Relaxed structures: BaTiO3

The amount of Si in BaTiO3 was varied, by putting it in place of one Ti atom in cells of 70, 45 and 20 atoms. In each cell the atoms and the lattice relaxed.

Si substituting for Ti in BaTiO3 (R3m), 7.14% Si, relaxed in HSE06:
70
Lattice="-2.851 -8.2318 -4.8077 8.5908 1.542 -4.6473 5.7266 -6.4465 4.5483" pbc="T T T"
O 4.383 -7.517 -7.166
O 7.109 -7.502 -7.161
O 8.627 -9.869 -7.101
O 1.403 -7.394 -7.007
O 7.172 -2.595 -6.936
O 5.729 -5.353 -6.779
Si 5.739 -6.957 -6.376
O 5.742 -7.876 -5.001
Ba 8.546 -8.235 -4.856
Ba 2.93 -8.243 -4.844
O 10.069 -10.651 -4.722
O 4.376 -10.569 -4.733
O 7.118 -10.587 -4.733
O 0.02 -8.19 -4.743
O 1.366 -5.725 -4.667
Ba 5.728 -3.511 -4.744
O 10.086 -5.764 -4.646
O 4.064 -5.673 -4.56
O 7.389 -5.683 -4.554
O 8.651 -3.286 -4.641
O 7.122 -0.904 -4.629
Ti -0.009 -9.975 -3.757
Ti 11.452 -9.821 -3.826
Ti 5.754 -10.011 -3.661
Ti 2.743 -4.984 -3.674
Ti 8.71 -5.036 -3.639
Ti 5.78 -0.222 -3.605
Ba 2.872 -11.477 -2.56
Ba 5.739 -6.561 -2.579
Ba 8.664 -11.543 -2.533
O 5.733 -11.379 -2.469
O 9.997 -9.038 -2.385
O 1.493 -8.94 -2.372
O 4.277 -8.904 -2.424
O 7.197 -8.919 -2.448
Ba -0.073 -6.628 -2.424
Ba 11.49 -6.611 -2.448
Ba 8.603 -1.779 -2.365
Ba 2.874 -1.706 -2.381
O 8.68 -6.559 -2.321
O 2.804 -6.525 -2.325
O 1.356 -4.067 -2.301
O 7.122 -4.067 -2.258
O 10.096 -4.061 -2.278
O 4.342 -4.047 -2.271
O 5.738 -1.641 -2.289
Ti 5.771 -13.218 -1.425
Ti 8.61 -8.267 -1.428
Ti 2.852 -8.16 -1.45
Ti -0.014 -3.4 -1.297
Ti 5.728 -3.377 -1.302
Ti 11.49 -3.396 -1.285
Ba 5.715 -9.778 -0.191
O 4.211 -12.198 -0.069
O 2.88 -9.793 -0.083
O 8.515 -9.716 -0.098
Ba 8.615 -4.956 -0.08
Ba 2.894 -4.915 -0.089
O 4.366 -7.282 -0.042
O 7.118 -7.273 -0.048
O 10.095 -7.329 -0.029
O 11.461 -4.87 -0.025
O 5.735 -4.837 0.02
O 1.504 -2.415 0.02
O 4.26 -2.38 0.066
Ti 5.748 -6.594 0.932
O 5.718 -8.095 2.248
O 4.252 -5.608 2.345
O 7.225 -5.607 2.336
Ba 5.738 -6.479 4.469

Si substituting for Ti in BaTiO3 (R3m), 7.14% Si, relaxed in PBEsol:
70
Lattice="-2.826 -8.1542 -4.6999 8.5006 1.5717 -4.61 5.6659 -6.4442 4.5526" pbc="T T T"
O 8.535 -9.77 -6.959
O 4.318 -7.398 -6.993
O 7.043 -7.385 -6.993
O 1.407 -7.321 -6.911
O 7.08 -2.53 -6.863
O 5.669 -5.219 -6.715
Si 5.677 -6.813 -6.17
O 5.679 -7.863 -4.85
Ba 2.885 -8.158 -4.717
Ba 8.468 -8.15 -4.721
Ba 5.669 -3.414 -4.67
O 9.949 -10.578 -4.607
O 4.298 -10.506 -4.64
O 7.063 -10.51 -4.638
O 0.018 -8.121 -4.642
O 1.367 -5.673 -4.593
O 9.97 -5.707 -4.575
O 8.539 -3.252 -4.567
O 7.055 -0.855 -4.566
O 4.089 -5.65 -4.522
O 7.247 -5.657 -4.521
Ti 11.34 -9.74 -3.674
Ti -0.002 -9.869 -3.608
Ti 2.773 -4.919 -3.588
Ti 8.562 -4.95 -3.569
Ti 5.684 -9.895 -3.549
Ti 5.695 -0.139 -3.537
Ba 5.677 -6.508 -2.474
Ba 2.842 -11.393 -2.433
Ba 8.557 -11.435 -2.409
O 5.67 -11.311 -2.378
O 7.101 -8.873 -2.36
Ba 11.355 -6.536 -2.371
O 9.909 -8.967 -2.308
O 1.449 -8.899 -2.305
O 4.248 -8.869 -2.348
Ba -0.053 -6.553 -2.349
O 2.795 -6.486 -2.27
O 8.562 -6.506 -2.264
O 1.363 -4.043 -2.25
Ba 2.836 -1.67 -2.329
Ba 8.509 -1.72 -2.318
O 5.664 -1.631 -2.253
O 4.267 -4.033 -2.246
O 7.066 -4.047 -2.239
O 9.972 -4.031 -2.237
Ti 5.697 -13.111 -1.293
Ti 8.514 -8.173 -1.319
Ti 2.824 -8.101 -1.342
Ti 5.667 -3.315 -1.257
Ti -0.007 -3.324 -1.243
Ti 11.361 -3.337 -1.223
Ba 5.664 -9.727 -0.104
O 4.201 -12.153 -0.011
O 2.848 -9.751 -0.018
O 8.449 -9.683 -0.024
O 4.294 -7.267 0.002
O 7.064 -7.255 0
O 9.958 -7.291 0.014
Ba 2.849 -4.882 -0.042
Ba 8.515 -4.905 -0.039
O 11.334 -4.85 0.017
O 5.672 -4.831 0.042
O 1.457 -2.406 0.042
O 4.228 -2.388 0.068
Ti 5.68 -6.528 0.996
O 5.656 -8.082 2.295
O 4.231 -5.614 2.345
O 7.123 -5.612 2.334
Ba 5.672 -6.464 4.512

Si substituting for Ti in BaTiO3 (R3m), 7.14% Si, relaxed in r2SCAN:
70
Lattice="-2.8552 -8.2413 -4.7931 8.5994 1.559 -4.6567 5.7319 -6.4742 4.5711" pbc="T T T"
O 8.637 -9.881 -7.086
O 4.385 -7.515 -7.147
O 7.115 -7.5 -7.144
O 1.412 -7.403 -7.007
O 7.171 -2.586 -6.946
O 5.734 -5.348 -6.777
Si 5.744 -6.953 -6.355
O 5.748 -7.892 -4.985
Ba 2.931 -8.246 -4.821
Ba 8.558 -8.237 -4.83
O 10.074 -10.674 -4.704
O 4.372 -10.593 -4.722
O 7.132 -10.607 -4.722
O 0.021 -8.204 -4.732
O 1.369 -5.733 -4.663
Ba 5.733 -3.495 -4.74
O 10.094 -5.769 -4.644
O 4.083 -5.685 -4.558
O 7.382 -5.694 -4.554
O 8.653 -3.29 -4.637
O 7.13 -0.895 -4.631
Ti 11.466 -9.833 -3.794
Ti -0.005 -9.983 -3.724
Ti 2.758 -4.978 -3.66
Ti 5.758 -10.018 -3.637
Ti 8.706 -5.019 -3.634
Ti 5.777 -0.192 -3.603
Ba 5.744 -6.567 -2.557
Ba 8.669 -11.555 -2.498
Ba 2.877 -11.496 -2.525
O 5.739 -11.409 -2.45
O 10.013 -9.055 -2.371
O 1.484 -8.966 -2.362
O 4.287 -8.932 -2.411
O 7.197 -8.943 -2.431
Ba -0.069 -6.63 -2.406
Ba 11.496 -6.612 -2.433
Ba 8.61 -1.77 -2.361
Ba 2.873 -1.699 -2.373
O 8.681 -6.572 -2.31
O 2.812 -6.542 -2.316
O 1.362 -4.079 -2.292
O 4.335 -4.059 -2.27
O 7.135 -4.078 -2.259
O 10.103 -4.068 -2.272
O 5.738 -1.649 -2.286
Ti 5.775 -13.241 -1.386
Ti 8.617 -8.267 -1.399
Ti 2.855 -8.173 -1.422
Ti -0.014 -3.383 -1.289
Ti 5.732 -3.365 -1.296
Ti 11.502 -3.386 -1.27
Ba 5.723 -9.801 -0.162
O 2.881 -9.822 -0.064
O 8.529 -9.749 -0.071
Ba 8.621 -4.957 -0.064
Ba 2.892 -4.922 -0.072
O 4.225 -12.238 -0.049
O 10.094 -7.351 -0.015
O 4.362 -7.309 -0.028
O 7.132 -7.3 -0.032
O 5.741 -4.862 0.03
O 11.471 -4.889 -0.01
O 1.497 -2.424 0.027
O 4.271 -2.394 0.068
Ti 5.751 -6.594 0.952
O 5.722 -8.133 2.277
O 7.225 -5.635 2.346
O 4.265 -5.636 2.356
Ba 5.742 -6.501 4.5

Si substituting for Ti in BaTiO3 (R3m), 11.1% Si, relaxed in HSE06:
45
Lattice="-2.7527 4.9852 -6.9906 2.6828 4.8783 6.9437 5.8211 -0.0073 -7.1237" pbc="T T T"
Si 3.28 5.11 -11.015
O 4.069 5.563 -9.634
O 2.963 3.05 -9.204
O 1.326 5.93 -9.193
Ba 2.961 4.915 -7.217
O 5.714 4.885 -7.081
O 4.383 2.427 -6.981
O 4.249 7.388 -7.006
O 1.439 2.508 -6.886
O 0.07 4.929 -6.932
O 1.471 7.46 -6.927
Ti 5.855 3.293 -6.081
Ti 2.879 8.159 -6.049
Ti 0.216 3.438 -5.896
O 5.849 1.597 -4.795
Ba 5.75 6.606 -4.768
Ba 2.986 1.628 -4.715
O -1.379 4.211 -4.676
Ba 0.118 6.655 -4.666
O 1.45 4.147 -4.647
O 4.246 4.134 -4.645
O 2.912 6.592 -4.614
O 4.573 9.195 -4.489
Ti 2.995 4.949 -3.629
Ba 5.733 3.176 -2.495
Ba -0.037 3.353 -2.378
O 7.043 5.635 -2.372
Ba 2.968 8.282 -2.439
O 2.761 3.286 -2.314
O 4.207 5.633 -2.312
O 1.299 5.78 -2.266
O -0.1 8.112 -2.253
O 1.351 0.829 -2.238
Ti 2.786 1.702 -1.326
Ti 5.763 6.466 -1.337
Ti 0.148 6.649 -1.174
Ba 2.842 4.949 -0.057
O 1.322 7.36 0.01
O 1.341 2.531 0.061
O 5.66 4.804 0.083
O 1.329 4.105 2.365
O 4.157 4.115 2.415
O 2.715 6.5 2.399
Ti 2.783 4.945 3.349
Ba 2.691 4.864 6.903

Si substituting for Ti in BaTiO3 (R3m), 11.1% Si, relaxed in PBEsol:
45
Lattice="-2.7634 4.9426 -6.9325 2.7217 4.8501 6.8846 5.7111 0.0101 -7.0001" pbc="T T T"
Si 3.131 5.061 -10.783
O 4.034 5.575 -9.455
O 2.887 3.11 -9.128
O 1.328 5.856 -9.12
Ba 2.885 4.911 -7.076
O 5.628 4.874 -6.963
O 4.276 2.435 -6.882
O 0.028 4.903 -6.865
O 4.214 7.345 -6.919
O 1.436 7.403 -6.853
O 1.408 2.473 -6.84
Ti 5.725 3.291 -5.928
Ti 2.823 8.137 -5.926
Ti 0.159 3.383 -5.811
O 5.723 1.596 -4.657
Ba 5.671 6.573 -4.674
Ba 2.91 1.627 -4.629
O 1.421 4.104 -4.596
O 4.214 4.096 -4.582
O -1.4 4.155 -4.602
O 2.862 6.547 -4.561
Ba 0.074 6.593 -4.617
O 4.472 9.115 -4.441
Ti 2.927 4.926 -3.542
Ba 5.657 3.196 -2.397
Ba 2.911 8.22 -2.381
Ba -0.032 3.317 -2.332
O 2.749 3.269 -2.268
O 4.171 5.632 -2.268
O 6.995 5.632 -2.31
O 1.311 5.721 -2.269
O -0.074 8.089 -2.263
O 1.349 0.821 -2.219
Ti 2.777 1.669 -1.269
Ti 5.689 6.486 -1.268
Ti 0.114 6.599 -1.166
Ba 2.81 4.908 -0.03
O 1.333 7.309 0
O 1.345 2.488 0.08
O 5.619 4.807 0.091
O 1.35 4.079 2.35
O 4.179 4.074 2.386
O 2.732 6.479 2.362
Ti 2.778 4.906 3.356
Ba 2.721 4.845 6.87

Si substituting for Ti in BaTiO3 (R3m), 11.1% Si, relaxed in r2SCAN:
45
Lattice="-2.7671 5 -7.008 2.7078 4.888 6.9533 5.8069 0.0046 -7.1154" pbc="T T T"
Si 3.253 5.134 -11.01
O 4.061 5.595 -9.634
O 2.948 3.083 -9.214
O 1.324 5.945 -9.206
Ba 2.943 4.946 -7.207
O 5.709 4.911 -7.078
O 4.365 2.447 -6.981
O 4.257 7.416 -7.014
O 1.436 2.51 -6.904
O 0.057 4.947 -6.944
O 1.466 7.485 -6.94
Ti 5.827 3.314 -6.063
Ti 2.872 8.198 -6.042
Ti 0.2 3.442 -5.899
O 5.835 1.606 -4.777
Ba 5.746 6.633 -4.762
Ba 2.971 1.639 -4.704
O 4.256 4.144 -4.65
O -1.389 4.22 -4.682
O 1.45 4.156 -4.655
Ba 0.108 6.674 -4.678
O 2.91 6.61 -4.623
O 4.571 9.224 -4.489
Ti 2.984 4.969 -3.623
Ba 5.728 3.197 -2.473
Ba -0.042 3.359 -2.376
O 7.055 5.662 -2.366
Ba 2.961 8.307 -2.434
O 2.766 3.299 -2.313
O 4.213 5.66 -2.31
O 1.308 5.789 -2.283
O -0.088 8.142 -2.273
O 1.354 0.834 -2.243
Ti 2.786 1.707 -1.313
Ti 5.758 6.499 -1.323
Ti 0.141 6.667 -1.181
Ba 2.839 4.96 -0.049
O 1.334 7.38 0
O 1.348 2.53 0.067
O 5.672 4.827 0.085
O 1.346 4.116 2.37
O 4.186 4.12 2.413
O 2.734 6.523 2.393
Ti 2.791 4.955 3.36
Ba 2.712 4.876 6.917

Si substituting for Ti in BaTiO3 (R3m), 25% Si, relaxed in HSE06:
20
Lattice="-5.6388 -3.5608 2.2006 -0.2644 -6.6637 -2.2006 5.7024 -3.2923 2.7324" pbc="T T T"
Ba -0.219 -9.962 0.245
O -4.369 -7.743 0.223
O -1.633 -7.435 0.187
O -0.285 -5.1 0.187
Ba 2.611 -5.061 0.245
O -1.386 -2.576 0.223
O -2.955 -10.387 0.391
O 1.611 -2.479 0.391
O 2.687 -9.978 0.488
O 4.078 -7.569 0.488
O 0.925 -7.355 0.658
Si -0.465 -6.552 0.932
Ti 2.627 -11.518 1.521
Ti 5.381 -6.747 1.521
O -1.179 -6.14 2.408
Ba 2.499 -8.264 2.645
O -0.16 -8.789 2.859
O 1.625 -5.698 2.859
Ti -2.612 -5.313 3.387
Ba 0.156 -6.911 4.831

Si substituting for Ti in BaTiO3 (R3m), 25% Si, relaxed in PBEsol:
20
Lattice="-5.5987 -3.4688 2.2093 -0.2047 -6.583 -2.2093 5.641 -3.2568 2.6095" pbc="T T T"
Ba -0.165 -9.853 0.202
O -4.298 -7.593 0.196
O -1.567 -7.365 0.179
O -0.213 -5.019 0.179
Ba 2.643 -4.989 0.202
O -1.381 -2.54 0.196
O -2.913 -10.161 0.299
O 1.536 -2.455 0.299
O 2.693 -9.855 0.38
O 4.074 -7.463 0.38
O 1.007 -7.287 0.535
Si -0.385 -6.484 0.931
Ti 2.633 -11.412 1.426
Ti 5.392 -6.633 1.426
O -1.204 -6.011 2.367
Ba 2.531 -8.167 2.548
O -0.14 -8.574 2.735
O 1.548 -5.65 2.735
Ti -2.642 -5.18 3.353
Ba 0.116 -6.773 4.739

Si substituting for Ti in BaTiO3 (R3m), 25% Si, relaxed in r2SCAN:
20
Lattice="-5.6484 -3.5465 2.2113 -0.2472 -6.6649 -2.2113 5.7052 -3.2939 2.7038" pbc="T T T"
Ba -0.2 -9.97 0.238
O -4.365 -7.725 0.216
O -1.62 -7.436 0.185
O -0.27 -5.097 0.185
Ba 2.635 -5.06 0.238
O -1.391 -2.576 0.216
O -2.954 -10.359 0.36
O 1.595 -2.481 0.36
O 2.7 -9.978 0.452
O 4.092 -7.567 0.452
O 0.943 -7.356 0.629
Si -0.448 -6.553 0.929
Ti 2.643 -11.527 1.498
Ti 5.405 -6.743 1.498
O -1.185 -6.128 2.398
Ba 2.516 -8.264 2.627
O -0.16 -8.76 2.833
O 1.607 -5.7 2.833
Ti -2.626 -5.296 3.384
Ba 0.147 -6.897 4.819
